Relaxed structures from a DFT study of Ga on Ge's site in Ge (Fd-3m)

They can include metastable forms, forms that only their symmetry keeps from distorting, and reference structures, such as a clean host or a free molecule. Many lattices were held, and may come from another functional.

A supercell with the defect (1 Ga and 63 Ge atoms, charge -1), relaxed in r2SCAN:
64
Lattice="0 0 11.3609 0 -11.3609 0 11.3609 0 0" pbc="T T T"
Ga 0.71 -10.653 0.71
Ge 6.391 -10.651 0.71
Ge 3.544 -7.817 0.689
Ge 9.237 -7.816 0.73
Ge 0.711 -4.971 0.71
Ge 6.391 -4.972 0.71
Ge 3.547 -2.127 0.729
Ge 9.235 -2.127 0.689
Ge 4.959 -9.232 2.129
Ge 10.668 -9.249 2.112
Ge 2.128 -6.4 2.129
Ge 7.808 -6.388 2.126
Ge 4.972 -3.552 2.126
Ge 10.652 -3.54 2.129
Ge 2.112 -0.693 2.113
Ge 7.82 -0.708 2.129
Ge 3.545 -10.672 3.545
Ge 9.236 -10.631 3.545
Ge 0.69 -7.817 3.545
Ge 6.389 -7.814 3.546
Ge 3.547 -4.972 3.546
Ge 9.234 -4.97 3.547
Ge 0.731 -2.127 3.545
Ge 6.392 -2.127 3.546
Ge 2.128 -9.231 4.961
Ge 7.808 -9.234 4.973
Ge 4.968 -6.391 4.969
Ge 10.655 -6.388 4.973
Ge 2.125 -3.552 4.973
Ge 7.812 -3.547 4.969
Ge 4.972 -0.705 4.973
Ge 10.652 -0.707 4.961
Ge 0.711 -10.651 6.39
Ge 6.391 -10.651 6.39
Ge 3.548 -7.814 6.389
Ge 9.234 -7.815 6.391
Ge 0.711 -4.971 6.39
Ge 6.391 -4.971 6.39
Ge 3.547 -2.127 6.391
Ge 9.235 -2.127 6.388
Ge 4.972 -9.234 7.809
Ge 10.652 -9.232 7.822
Ge 2.125 -6.388 7.809
Ge 7.812 -6.392 7.813
Ge 10.655 -3.552 7.808
Ge 4.968 -3.547 7.813
Ge 2.128 -0.708 7.821
Ge 7.808 -0.705 7.809
Ge 9.236 -10.672 9.235
Ge 3.546 -10.631 9.235
Ge 0.731 -7.816 9.235
Ge 6.393 -7.814 9.234
Ge 3.548 -4.97 9.233
Ge 9.235 -4.972 9.233
Ge 0.69 -2.127 9.234
Ge 6.39 -2.128 9.233
Ge 2.11 -9.25 10.669
Ge 7.821 -9.232 10.653
Ge 4.972 -6.389 10.656
Ge 10.652 -6.4 10.653
Ge 7.807 -3.552 10.656
Ge 2.128 -3.541 10.653
Ge 4.96 -0.708 10.653
Ge 10.669 -0.693 10.669

A supercell with the defect (1 Ga and 215 Ge atoms, charge -1), relaxed in r2SCAN:
216
Lattice="0 0 17.0413 0 -17.0413 0 17.0413 0 0" pbc="T T T"
Ga 0.713 -16.334 0.708
Ge 6.383 -16.332 0.71
Ge 12.081 -16.333 0.709
Ge 3.549 -13.495 0.688
Ge 9.232 -13.493 0.709
Ge 14.918 -13.498 0.728
Ge 0.711 -10.66 0.709
Ge 6.396 -10.647 0.708
Ge 12.069 -10.649 0.71
Ge 3.55 -7.811 0.71
Ge 9.231 -7.811 0.71
Ge 14.913 -7.812 0.709
Ge 0.71 -4.964 0.71
Ge 6.394 -4.974 0.712
Ge 12.067 -4.976 0.707
Ge 3.545 -2.125 0.732
Ge 9.231 -2.13 0.71
Ge 14.915 -2.128 0.688
Ge 4.956 -14.912 2.13
Ge 10.654 -14.912 2.129
Ge 16.349 -14.929 2.112
Ge 2.129 -12.084 2.129
Ge 7.809 -12.072 2.131
Ge 13.489 -12.069 2.124
Ge 4.969 -9.231 2.131
Ge 10.649 -9.229 2.13
Ge 16.332 -9.234 2.129
Ge 2.128 -6.387 2.13
Ge 7.812 -6.392 2.131
Ge 13.491 -6.389 2.131
Ge 4.973 -3.552 2.127
Ge 10.651 -3.549 2.131
Ge 16.332 -3.536 2.13
Ge 2.112 -0.691 2.117
Ge 7.807 -0.708 2.13
Ge 13.504 -0.71 2.129
Ge 3.549 -16.354 3.546
Ge 9.232 -16.332 3.548
Ge 14.918 -16.313 3.544
Ge 0.691 -13.498 3.544
Ge 6.386 -13.497 3.545
Ge 12.076 -13.492 3.549
Ge 3.546 -10.657 3.545
Ge 9.232 -10.653 3.549
Ge 14.913 -10.656 3.549
Ge 0.711 -7.812 3.548
Ge 6.391 -7.812 3.55
Ge 12.073 -7.812 3.549
Ge 9.232 -4.971 3.55
Ge 14.916 -4.966 3.544
Ge 0.732 -2.128 3.546
Ge 12.077 -2.127 3.544
Ge 3.552 -4.969 3.551
Ge 6.389 -2.131 3.55
Ge 2.129 -14.912 4.958
Ge 7.809 -14.91 4.97
Ge 13.489 -14.918 4.973
Ge 4.968 -12.072 4.969
Ge 10.652 -12.073 4.969
Ge 16.338 -12.069 4.973
Ge 2.13 -9.232 4.97
Ge 7.81 -9.231 4.97
Ge 13.492 -9.232 4.969
Ge 4.969 -6.39 4.971
Ge 10.651 -6.39 4.97
Ge 16.33 -6.389 4.97
Ge 2.125 -3.554 4.976
Ge 7.81 -3.549 4.971
Ge 13.492 -3.548 4.969
Ge 4.975 -0.704 4.976
Ge 10.652 -0.71 4.97
Ge 16.332 -0.71 4.958
Ge 0.711 -16.333 6.381
Ge 6.396 -16.333 6.394
Ge 12.069 -16.331 6.392
Ge 3.546 -13.497 6.384
Ge 9.232 -13.492 6.389
Ge 14.913 -13.493 6.386
Ge 6.39 -10.653 6.388
Ge 12.073 -10.653 6.388
Ge 0.71 -10.649 6.392
Ge 3.551 -7.812 6.389
Ge 9.231 -7.811 6.389
Ge 14.912 -7.812 6.389
Ge 0.712 -4.976 6.394
Ge 6.391 -4.97 6.39
Ge 12.073 -4.97 6.388
Ge 3.552 -2.131 6.389
Ge 9.232 -2.131 6.389
Ge 14.917 -2.127 6.384
Ge 4.969 -14.91 7.81
Ge 10.649 -14.912 7.812
Ge 16.333 -14.913 7.808
Ge 2.13 -12.071 7.81
Ge 7.81 -12.071 7.81
Ge 13.492 -12.072 7.81
Ge 4.97 -9.231 7.811
Ge 10.651 -9.231 7.81
Ge 16.332 -9.229 7.812
Ge 2.13 -6.392 7.814
Ge 7.81 -6.39 7.811
Ge 13.491 -6.39 7.81
Ge 4.969 -3.549 7.812
Ge 10.651 -3.55 7.811
Ge 16.33 -3.549 7.81
Ge 2.128 -0.708 7.809
Ge 7.812 -0.71 7.814
Ge 13.492 -0.71 7.81
Ge 3.55 -16.332 9.231
Ge 9.231 -16.331 9.23
Ge 14.913 -16.332 9.229
Ge 0.711 -13.493 9.23
Ge 6.391 -13.492 9.23
Ge 12.073 -13.492 9.23
Ge 3.551 -10.652 9.23
Ge 9.231 -10.652 9.23
Ge 14.912 -10.653 9.23
Ge 0.71 -7.811 9.23
Ge 6.39 -7.811 9.231
Ge 12.072 -7.811 9.23
Ge 3.55 -4.969 9.232
Ge 9.231 -4.97 9.231
Ge 14.912 -4.971 9.23
Ge 0.71 -2.13 9.23
Ge 6.39 -2.13 9.232
Ge 12.072 -2.131 9.23
Ge 7.812 -14.911 10.65
Ge 2.13 -9.227 10.649
Ge 16.331 -6.392 10.649
Ge 10.647 -0.71 10.649
Ge 2.128 -14.911 10.655
Ge 13.491 -14.911 10.652
Ge 4.969 -12.071 10.652
Ge 10.651 -12.071 10.652
Ge 16.33 -12.072 10.652
Ge 7.81 -9.23 10.652
Ge 13.491 -9.231 10.652
Ge 4.969 -6.388 10.653
Ge 10.65 -6.39 10.652
Ge 2.129 -3.548 10.654
Ge 7.808 -3.549 10.653
Ge 13.491 -3.549 10.652
Ge 4.968 -0.709 10.655
Ge 16.331 -0.708 10.655
Ge 0.71 -16.331 12.078
Ge 6.394 -16.329 12.068
Ge 12.067 -16.334 12.065
Ge 3.551 -13.491 12.073
Ge 9.231 -13.492 12.071
Ge 14.916 -13.497 12.075
Ge 6.39 -10.651 12.071
Ge 12.073 -10.653 12.071
Ge 0.712 -10.647 12.066
Ge 3.55 -7.81 12.072
Ge 9.231 -7.811 12.071
Ge 14.912 -7.812 12.071
Ge 0.708 -4.974 12.067
Ge 6.388 -4.968 12.073
Ge 12.072 -4.97 12.071
Ge 3.544 -2.124 12.078
Ge 9.23 -2.13 12.072
Ge 14.911 -2.131 12.072
Ge 4.973 -14.915 13.489
Ge 10.651 -14.911 13.492
Ge 16.332 -14.911 13.505
Ge 2.125 -12.065 13.488
Ge 7.81 -12.071 13.493
Ge 13.492 -12.072 13.493
Ge 4.969 -9.229 13.493
Ge 10.651 -9.231 13.492
Ge 16.33 -9.231 13.492
Ge 2.129 -6.387 13.494
Ge 7.808 -6.388 13.492
Ge 13.491 -6.39 13.493
Ge 16.335 -3.553 13.489
Ge 4.966 -3.546 13.496
Ge 10.65 -3.549 13.493
Ge 2.126 -0.706 13.508
Ge 7.807 -0.709 13.494
Ge 13.486 -0.704 13.487
Ge 14.915 -16.353 14.913
Ge 3.545 -16.309 14.916
Ge 9.231 -16.332 14.912
Ge 0.732 -13.495 14.913
Ge 6.389 -13.491 14.91
Ge 12.077 -13.497 14.914
Ge 3.552 -10.653 14.91
Ge 9.232 -10.652 14.911
Ge 14.917 -10.657 14.914
Ge 0.71 -7.811 14.912
Ge 6.39 -7.81 14.911
Ge 12.072 -7.812 14.911
Ge 3.544 -4.964 14.917
Ge 9.23 -4.969 14.911
Ge 14.911 -4.969 14.91
Ge 0.687 -2.125 14.916
Ge 6.384 -2.125 14.917
Ge 12.073 -2.131 14.91
Ge 7.807 -14.912 16.333
Ge 13.504 -14.912 16.332
Ge 4.975 -12.065 16.337
Ge 10.652 -12.072 16.331
Ge 16.332 -12.084 16.332
Ge 2.128 -9.233 16.333
Ge 7.812 -9.227 16.332
Ge 13.492 -9.232 16.331
Ge 4.967 -6.387 16.332
Ge 10.647 -6.392 16.332
Ge 16.331 -6.387 16.333
Ge 13.486 -3.554 16.337
Ge 2.126 -3.534 16.335
Ge 7.807 -3.548 16.332
Ge 4.954 -0.707 16.335
Ge 10.653 -0.708 16.333
Ge 2.112 -14.924 16.35
Ge 16.344 -0.691 16.35

A supercell with the defect (1 Ga and 63 Ge atoms, charge -1), relaxed in HSE06 with r2SCAN's correction to the forces for the k-mesh:
64
Lattice="0 0 11.3504 0 -11.3504 0 11.3504 0 0" pbc="T T T"
Ga 0.71 -10.643 0.709
Ge 6.385 -10.642 0.709
Ge 3.544 -7.808 0.688
Ge 9.226 -7.808 0.729
Ge 0.71 -4.967 0.709
Ge 6.386 -4.967 0.709
Ge 3.545 -2.127 0.728
Ge 9.226 -2.126 0.688
Ge 4.955 -9.223 2.127
Ge 10.654 -9.236 2.115
Ge 2.126 -6.395 2.128
Ge 7.8 -6.381 2.125
Ge 4.968 -3.549 2.125
Ge 10.642 -3.536 2.127
Ge 2.113 -0.695 2.114
Ge 7.813 -0.707 2.128
Ge 3.544 -10.662 3.543
Ge 9.226 -10.622 3.543
Ge 0.689 -7.808 3.543
Ge 6.384 -7.807 3.543
Ge 3.545 -4.969 3.543
Ge 9.226 -4.965 3.543
Ge 0.73 -2.126 3.543
Ge 6.387 -2.126 3.543
Ge 2.125 -9.224 4.957
Ge 7.8 -9.225 4.97
Ge 4.963 -6.386 4.965
Ge 10.644 -6.38 4.97
Ge 2.123 -3.549 4.969
Ge 7.804 -3.544 4.965
Ge 4.968 -0.704 4.969
Ge 10.642 -0.707 4.957
Ge 0.71 -10.642 6.385
Ge 6.386 -10.642 6.384
Ge 3.544 -7.808 6.382
Ge 9.226 -7.807 6.385
Ge 0.711 -4.966 6.384
Ge 6.385 -4.967 6.384
Ge 3.545 -2.126 6.384
Ge 9.226 -2.126 6.382
Ge 4.968 -9.226 7.802
Ge 10.641 -9.223 7.815
Ge 2.123 -6.381 7.801
Ge 7.804 -6.386 7.806
Ge 4.963 -3.544 7.806
Ge 10.645 -3.549 7.801
Ge 2.126 -0.707 7.814
Ge 7.8 -0.704 7.801
Ge 9.226 -10.662 9.225
Ge 3.545 -10.623 9.225
Ge 0.73 -7.808 9.225
Ge 6.387 -7.807 9.225
Ge 3.545 -4.966 9.224
Ge 9.227 -4.968 9.225
Ge 0.69 -2.126 9.225
Ge 6.385 -2.127 9.224
Ge 7.812 -9.223 10.644
Ge 4.968 -6.381 10.647
Ge 10.642 -6.394 10.644
Ge 2.126 -3.537 10.643
Ge 7.8 -3.549 10.646
Ge 4.956 -0.708 10.643
Ge 2.113 -9.237 10.656
Ge 10.655 -0.695 10.656

A supercell with the defect (1 Ga and 63 Ge atoms, charge -1), relaxed in PBEsol with r2SCAN's correction to the forces for the k-mesh:
64
Lattice="0 0 11.4023 0 -11.4023 0 11.4023 0 0" pbc="T T T"
Ga 0.713 -10.692 0.712
Ge 6.416 -10.69 0.713
Ge 3.557 -7.847 0.69
Ge 9.271 -7.846 0.732
Ge 0.715 -4.99 0.713
Ge 6.415 -4.99 0.712
Ge 3.558 -2.133 0.732
Ge 9.271 -2.134 0.69
Ge 4.977 -9.265 2.137
Ge 10.71 -9.286 2.116
Ge 2.136 -6.424 2.138
Ge 7.837 -6.411 2.134
Ge 4.989 -3.564 2.134
Ge 10.691 -3.552 2.137
Ge 2.115 -0.691 2.117
Ge 7.849 -0.711 2.138
Ge 3.558 -10.712 3.556
Ge 9.271 -10.67 3.557
Ge 0.692 -7.847 3.556
Ge 6.413 -7.843 3.559
Ge 3.561 -4.991 3.56
Ge 9.269 -4.988 3.559
Ge 0.733 -2.133 3.557
Ge 6.415 -2.136 3.559
Ge 2.136 -9.265 4.979
Ge 7.837 -9.268 4.99
Ge 4.986 -6.415 4.988
Ge 10.694 -6.411 4.991
Ge 2.132 -3.564 4.991
Ge 7.84 -3.561 4.987
Ge 4.989 -0.707 4.991
Ge 10.691 -0.71 4.98
Ge 0.714 -10.69 6.414
Ge 6.415 -10.69 6.413
Ge 3.561 -7.843 6.412
Ge 9.269 -7.843 6.413
Ge 0.714 -4.99 6.413
Ge 6.415 -4.989 6.414
Ge 3.56 -2.135 6.414
Ge 9.269 -2.136 6.412
Ge 4.99 -9.268 7.838
Ge 2.132 -6.411 7.839
Ge 7.841 -6.415 7.842
Ge 4.985 -3.56 7.842
Ge 10.693 -3.565 7.838
Ge 7.836 -0.708 7.838
Ge 10.69 -9.265 7.851
Ge 2.136 -0.71 7.852
Ge 3.559 -10.67 9.27
Ge 9.27 -10.712 9.269
Ge 0.734 -7.846 9.27
Ge 6.415 -7.843 9.267
Ge 3.561 -4.989 9.267
Ge 9.269 -4.991 9.267
Ge 0.692 -2.134 9.269
Ge 6.413 -2.136 9.267
Ge 2.114 -9.287 10.712
Ge 7.848 -9.265 10.691
Ge 4.989 -6.411 10.696
Ge 10.691 -6.423 10.693
Ge 2.135 -3.552 10.692
Ge 7.836 -3.565 10.694
Ge 4.978 -0.71 10.693
Ge 10.71 -0.69 10.712
